ZnMnF6 (Fm-3m)

ZnMnF6 was built from CaMnF6 (Fm-3m) by replacing Ca by Zn.

Method
Structure relaxed by HSE06 in our DFT code. Also run on that structure: PBEsol+U+SOC (VASP; U = 4 eV on Mn d, U = 5 eV on Zn d). Relaxed separately: r2SCAN (our DFT code).

Computing times, on virtual CPUs of a shared AMD EPYC server
Method | k-points | One run
HSE06 (our DFT code) | 5×5×5 | 64 s on 2 CPUs
r2SCAN (our DFT code) | 5×5×5 | 26 s on 1 CPU
PBEsol+U+SOC (VASP) | 5×5×5 | not given
B3PW91 (VASP) | 3×3×3 | not given
PBEsol+DMFT (w2dynamics) | 12×12×12 | not given
One run is the wall time to compute the 8-atom cell from scratch, at fixed geometry with those k-points, plus any analysis of its bands, orbitals and charges, which differs between methods. DMFT's k-points and times are for primitive cells, which can have fewer atoms, and one run covers its bands and all the iterations of its loop.

A machine-learned potential finds that this structure, once disturbed, distorts and gains at least 18 meV per atom. The formation energy's elemental references include antiferromagnetic fcc Mn. Bulk ZnMnF6 was computed with parallel spins. At its relaxed geometry under PBEsol, the lower of two antiparallel starts ends within 15 meV per magnetic atom, so the true order is left open.

Structure
{"space_group": "Fm-3m (No. 225)", "abc_angstrom": [7.637, 7.637, 7.637], "angles": [90, 90, 90], "sites": [["F", "24e", 0, 0, 0.2645], ["Zn", "4a", 0, 0, 0], ["Mn", "4b", 0, 0, 0.5]]}

Mn has 6 F at 1.80 Å; Zn has 6 F at 2.02 Å.

Stability
At 0 K, PBEsol in our DFT code finds it unstable, with imaginary vibration at the zone centre (down to 71i cm⁻¹).

Properties
Property | HSE06 | r2SCAN | PBEsol+U+SOC
Band gap (eV) | 4.55 | 2.59 | 2.25
Formation energy (eV/atom) | −2.455 | −2.632 | n/a
Spin moment per atom (μB) | 0.38 | 0.38 | 0.37
Volume per atom (Å³) | 13.92 | 13.72 | n/a
Bulk modulus (GPa) | 92 | 99 | n/a
Harmonic-mean electron mass (m_e) | n/a | 0.986 | n/a

TASK in the program GPAW has no result, as it didn't converge within the allowed steps. Dynamical mean-field theory (PBEsol+DMFT in w2dynamics; U = 6.8 eV and J = 0.76 eV on Mn d; a static U of 12 eV on F p) describes the paramagnet at 600 K. Such results depend on U and J, and a gap is typically 0.6 eV off. The paramagnet is an insulator, whose states are 3% Mn d just below the gap and 85% just above. It has a gap of about 2.8 eV and unscreened d moments of up to 3.0 μB.